Orthorhombic La3Y3Zn3Mg2Al from first principles

This crystal was modelled from LaYZnAl (F-43m) by replacing 66.7% of the Al by Ga in an ordered pattern, then replacing Ga by Mg.

We optimised the atoms and lattice with plane-wave r2SCAN in our DFT code, keeping the symmetry. For comparison we relaxed it with the hybrid HSE06 (our DFT code) and PBEsol (our DFT code).

Computing times, on virtual CPUs of a shared AMD EPYC server
Method | k-points | One run
r2SCAN (our DFT code) | 6×6×6 | 2.8 min on 1 CPU
PBEsol (our DFT code) | 6×6×6 | 1.9 min on 1 CPU
TM (VASP) | 6×6×6 | not given
HSE06 (our DFT code) | 6×6×6 | 2 min on 12 CPUs
One run is the wall time to compute the 12-atom cell from scratch, at fixed geometry with those k-points, plus any analysis of its bands, orbitals and charges, which differs between methods.

HSE06 tends to make a metal's bands too wide and its moments too large, so a GGA is often nearer to measurement. The density of states is a broadened average over interpolated bands, and can be 20% or more from the value at the Fermi level itself.

data_La3Y3Zn3Mg2Al
_symmetry_space_group_name_H-M 'Imm2'
_symmetry_Int_Tables_number 44
_cell_length_a 5.284
_cell_length_b 15.965
_cell_length_c 7.508
_cell_angle_alpha 90
_cell_angle_beta 90
_cell_angle_gamma 90
loop_
_atom_site_label
_atom_site_fract_x
_atom_site_fract_y
_atom_site_fract_z
Mg1 0 0.3319 0.7513
Al1 0 0 0.7471
Zn1 0 0.3204 0.2475
Zn2 0 0 0.2551
Y1 0 0.1633 0.5068
Y2 0 0.5 0.4888
La1 0 0.1609 0.9937
La2 0 0.5 0.0105

Formation energy (eV/atom): r2SCAN gives −0.259, HSE06 gives −0.292, PBEsol gives −0.221
Volume per atom (Å³): r2SCAN gives 26.39, HSE06 gives 26.68, PBEsol gives 25.15
Density of states within 0.4 eV of E_F (states/eV per atom): r2SCAN gives 0.87, HSE06 gives 0.75, PBEsol gives 0.92
Highest phonon at Γ (cm⁻¹): r2SCAN gives 226, PBEsol gives 232

It has no band gap in r2SCAN, and the states at the Fermi level are mainly Y d and La d. It has none in HSE06 either.

At 0 K, r2SCAN finds no imaginary vibration at the zone centre.